Trigonal Cs2PbSe2O8 from first principles

This crystal was derived from K2PbS2O8 (R-3m) by replacing S by Se, then replacing K by Cs.

How was it computed?
Structure relaxed by r2SCAN in our DFT code. Also run on that structure: the hybrid HSE06 (our DFT code). Relaxed separately: PBEsol (our DFT code) and the machine-learned potential MACE-MPA-0.

Computing times, on virtual CPUs of a shared AMD EPYC server
Method | k-points | One run
r2SCAN (our DFT code) | 5×5×5 | 40 s on 1 CPU
PBEsol (our DFT code) | 5×5×5 | 39 s on 1 CPU
r2SCAN (our DFT code, second run) | 5×5×5 | 47 s on 2 CPUs
r2SCAN-L (VASP) | 5×5×5 | not given
HSE06 (our DFT code) | 3×3×3 | 38 s on 1 CPU
DSH (our DFT code) | 3×3×3 | 68 s on 1 CPU
HSE06+BSE (VASP) | 5×5×5 | not given
MACE-MPA-0 | n/a | under 1 s on 1 CPU
One run is the wall time to compute the 13-atom cell from scratch, at fixed geometry with those k-points, plus any analysis of its bands, orbitals and charges, which differs between methods. One run of DSH (our DFT code) leaves out the run for its permittivity. The time of a method with +BSE in its name includes its semilocal bands and screening, but not the run whose gap it borrows.

A machine-learned potential finds that this structure, once disturbed, distorts and gains at least 5 meV per atom. Spin-orbit coupling is left out of the properties listed below, though the crystal holds Pb.

Where are the atoms?
The crystal is trigonal, R-3m (No. 166, hexagonal axes), with a = 5.895 Å, c = 23.302 Å. Its sites are O 6c (0, 0, 0.3220), 18h (0.1806, 0.3612, 0.0829); Se 6c (0, 0, 0.3920); Cs 6c (0, 0, 0.1997); Pb 3a (0, 0, 0). Pb has 6 O at 2.67 Å.

What does the calculation predict?
Property | r2SCAN | HSE06 | PBEsol | MACE-MPA-0
Band gap (eV) | 4.20 | 5.18 | 3.44 | n/a
Formation energy (eV/atom) | −1.321 | n/a | −1.256 | −1.349
Volume per atom (Å³) | 17.98 | n/a | 17.69 | 19.45
Bulk modulus (GPa) | n/a | n/a | 33 | 19
Harmonic-mean electron mass (m_e) | 0.622 | n/a | 0.637 | n/a
Harmonic-mean hole mass (m_e) | 2.72 | n/a | 2.73 | n/a
Mean electronic permittivity | 3.11 | n/a | 3.38 | n/a
Shear modulus (GPa) | n/a | n/a | 14 | 6

In r2SCAN the gap is indirect; the valence edge is mainly O p. The hybrid DSH in our DFT code disagrees on the band gap, giving 7.06 eV. All-electron WC+SOC in the program Elk has no result, as it failed a test of convergence. Excitons were added by the Bethe-Salpeter equation (HSE06+BSE, in VASP), on r2SCAN bands moved rigidly to the gap of HSE06. In tests, such excitons' binding energies lay 10 to 90% above those of published calculations. The ions are held still. In a polar crystal their screening weakens the real binding, at times severalfold if it is well under 1 eV. The equation's k-mesh and limited bands can put its refractive index 5% off, or 10% near the absorption edge. HSE06's gap is often 1 to 3 eV too narrow in a wide-gap crystal, and about 1 eV in a thin film, which puts the excitons too low by as much, and an index up to 15% too high. In HSE06+BSE, the lowest direct exciton's binding energy is 1.74 eV, the lowest bright exciton's energy is 3.89 eV and the mean refractive index at 589 nm is 1.90. The binding energy counts from the smallest direct gap, and that exciton is bright.

What is known of its stability?
At 0 K, r2SCAN finds it unstable, with imaginary vibration at the zone centre (down to 27i cm⁻¹).